Relaxed structures: Fe6PtNi5

One point defect at a time was put into Fe6PtNi5: Fe vacancy (next to 4 Fe, 6 Ni and 2 Pt); Fe vacancy (next to 4 Fe, 7 Ni and 1 Pt). The perfect cell has 36 atoms. Its lattice was held, and the atoms relaxed.

Fe6PtNi5 (Cmmm), spin-polarized, relaxed in r2SCAN:
{"group": "Cmmm", "cell": {"a": 3.596, "b": 10.817, "c": 7.186}, "sites": [["Fe", "4k", 0, 0, 0.239], ["Fe", "8n", 0, 0.3304, 0.2447], ["Ni", "2b", 0, 0.5, 0], ["Ni", "4i", 0, 0.167, 0], ["Ni", "4j", 0, 0.1709, 0.5], ["Pt", "2c", 0, 0.5, 0.5]]}

Fe6PtNi5 (Cmmm), spin-polarized, relaxed in PBEsol:
{"group": "Cmmm", "cell": {"a": 3.551, "b": 10.635, "c": 7.152}, "sites": [["Fe", "4k", 0, 0, 0.2401], ["Fe", "8n", 0, 0.3306, 0.2445], ["Ni", "2b", 0, 0.5, 0], ["Ni", "4i", 0, 0.167, 0], ["Ni", "4j", 0, 0.1711, 0.5], ["Pt", "2c", 0, 0.5, 0.5]]}

A neutral Fe vacancy (next to 4 Fe, 6 Ni and 2 Pt) in Fe6PtNi5 (Cmmm), 36-atom cell, spin-polarized, relaxed in r2SCAN:
{"group": "Cmm2", "cell": {"a": 10.788, "b": 10.817, "c": 7.186}, "sites": [["Fe", "2a", 0, 0, 0.7625], ["Fe", "4d", 0.1666, 0.5, 0.2403], ["Fe", "4d", 0.1723, 0.5, 0.7591], ["Fe", "4e", 0, 0.3302, 0.7568], ["Fe", "4e", 0, 0.3332, 0.2445], ["Fe", "8f", 0.1591, 0.1647, 0.2437], ["Fe", "8f", 0.1668, 0.1705, 0.7553], ["Ni", "2b", 0, 0.5, 0.9976], ["Ni", "4d", 0.1638, 0, 0.0034], ["Ni", "4e", 0, 0.1674, 0.0007], ["Ni", "4e", 0, 0.1741, 0.5018], ["Ni", "8f", 0.1684, 0.3329, 0.0044], ["Ni", "8f", 0.1688, 0.3297, 0.4947], ["Pt", "2b", 0, 0.5, 0.5035], ["Pt", "4d", 0.1605, 0, 0.4954]]}

A neutral Fe vacancy (next to 4 Fe, 6 Ni and 2 Pt) in Fe6PtNi5 (Cmmm), 36-atom cell, spin-polarized, relaxed in PBEsol:
{"group": "Cmm2", "cell": {"a": 10.635, "b": 10.652, "c": 7.152}, "sites": [["Fe", "2a", 0, 0, 0.2391], ["Fe", "4d", 0.1686, 0.5, 0.7551], ["Fe", "4d", 0.1687, 0.5, 0.2428], ["Fe", "4e", 0, 0.3289, 0.2423], ["Fe", "4e", 0, 0.3315, 0.7593], ["Fe", "8f", 0.167, 0.1616, 0.7561], ["Fe", "8f", 0.1702, 0.1664, 0.2446], ["Ni", "2b", 0, 0.5, 0.9996], ["Ni", "4d", 0.1668, 0, 0.9998], ["Ni", "4d", 0.1747, 0, 0.497], ["Ni", "4e", 0, 0.1638, 0.9982], ["Ni", "8f", 0.1667, 0.3321, 0.9983], ["Ni", "8f", 0.1699, 0.3313, 0.5018], ["Pt", "2b", 0, 0.5, 0.4999], ["Pt", "4e", 0, 0.16, 0.5046]]}

A neutral Fe vacancy (next to 4 Fe, 7 Ni and 1 Pt) in Fe6PtNi5 (Cmmm), 36-atom cell, spin-polarized, relaxed in r2SCAN:
35
Lattice="0 0 7.1858 5.3939 5.4085 0 -5.3939 5.4085 0" pbc="T T T"
Ni -0.012 1.791 0.037
Ni -3.596 5.397 0.006
Ni -0.004 5.424 0.031
Ni 3.6 5.424 0.031
Ni -1.786 7.2 0.037
Ni 1.798 7.232 0.004
Fe -1.849 5.328 1.711
Fe 1.798 5.396 1.714
Fe 0.051 10.737 1.711
Fe 1.798 1.833 1.761
Fe -1.895 1.931 1.766
Fe 0.021 3.574 1.758
Fe 0.097 7.339 1.766
Fe -1.819 8.982 1.758
Ni 0.001 1.837 3.561
Ni -1.786 3.558 3.605
Ni 1.798 3.56 3.601
Pt -3.596 5.358 3.559
Pt -0.001 5.427 3.563
Pt 3.597 5.427 3.563
Ni -1.799 7.246 3.561
Ni 1.798 7.285 3.601
Ni -0.012 8.967 3.605
Fe -1.783 1.827 5.432
Fe -0.005 3.575 5.425
Fe -3.596 7.199 5.412
Fe -0.015 7.236 5.432
Fe -1.793 8.984 5.425
Fe 1.798 8.987 5.434
Fe -1.789 5.415 5.467
Fe 1.798 5.435 5.465
Fe 5.385 5.415 5.467
Ni -1.795 3.604 7.184
Ni 1.798 3.595 7.169
Ni -0.003 9.013 7.184

A neutral Fe vacancy (next to 4 Fe, 7 Ni and 1 Pt) in Fe6PtNi5 (Cmmm), 36-atom cell, spin-polarized, relaxed in PBEsol:
35
Lattice="0 0 7.1524 5.3261 5.3177 0 -5.3261 5.3177 0" pbc="T T T"
Ni -0.006 1.765 0.02
Ni -0.001 5.329 0.018
Ni 3.552 5.329 0.018
Ni -1.769 7.083 0.02
Fe -1.809 5.259 1.711
Fe 1.775 5.327 1.709
Fe 0.033 10.577 1.711
Fe 1.775 1.784 1.75
Fe -1.847 1.88 1.755
Fe 0.002 3.512 1.752
Fe 0.072 7.198 1.755
Fe -1.778 8.829 1.752
Pt -3.551 5.261 3.547
Ni 0.007 1.806 3.561
Ni -1.757 3.496 3.601
Ni 1.775 3.497 3.567
Pt 0.005 5.334 3.558
Pt 3.546 5.334 3.558
Ni -1.782 7.124 3.561
Ni 1.775 7.171 3.588
Ni -0.019 8.814 3.601
Fe -1.764 1.798 5.41
Fe 0.003 3.518 5.403
Fe -1.766 5.32 5.435
Fe 1.775 5.344 5.438
Fe 5.317 5.32 5.435
Fe -3.551 7.083 5.385
Fe -0.012 7.116 5.41
Fe -1.778 8.835 5.403
Fe 1.775 8.834 5.407
Ni -1.777 3.546 7.142
Ni -3.551 5.301 7.149
Ni 0.001 8.864 7.142
Ni 1.775 3.535 7.152
Ni 1.775 7.118 7.15
